Relaxed structures: Ag2Cu3NiSn2

In Ag2Cu3NiSn2, every Ni atom was replaced by Pd or Au. Each began in the structure of Ag2Cu3NiSn2, and the atoms and the lattice relaxed within its symmetry.

Ag2Cu3NiSn2 (Pm), relaxed in LDA (Quantum ESPRESSO):
{"group": "Pm", "cell": {"a": 4.72, "b": 4.328, "c": 5.685, "beta": 90.22}, "sites": [["Ag", "1a", 0.6908, 0, 0.4991], ["Ag", "1b", 0.8431, 0.5, 0.2342], ["Cu", "1a", 0.1828, 0, 0.2368], ["Cu", "1b", 0.3163, 0.5, 0.9968], ["Cu", "1b", 0.8456, 0.5, 0.7624], ["Ni", "1a", 0.1582, 0, 0.7693], ["Sn", "1a", 0.6532, 0, 0.9794], ["Sn", "1b", 0.3099, 0.5, 0.522]]}

Ag2Cu3AuSn2 (Pm), held on the lattice of Ag2Cu3NiSn2, relaxed in LDA (Quantum ESPRESSO):
{"group": "Pm", "cell": {"a": 4.72, "b": 4.328, "c": 5.685, "beta": 90.22}, "sites": [["Ag", "1a", 0.6841, 0, 0.4951], ["Ag", "1b", 0.8512, 0.5, 0.2334], ["Au", "1a", 0.1551, 0, 0.7659], ["Cu", "1a", 0.1777, 0, 0.2449], ["Cu", "1b", 0.3301, 0.5, 0.0027], ["Cu", "1b", 0.8243, 0.5, 0.7577], ["Sn", "1a", 0.6555, 0, 0.9999], ["Sn", "1b", 0.3221, 0.5, 0.5003]]}
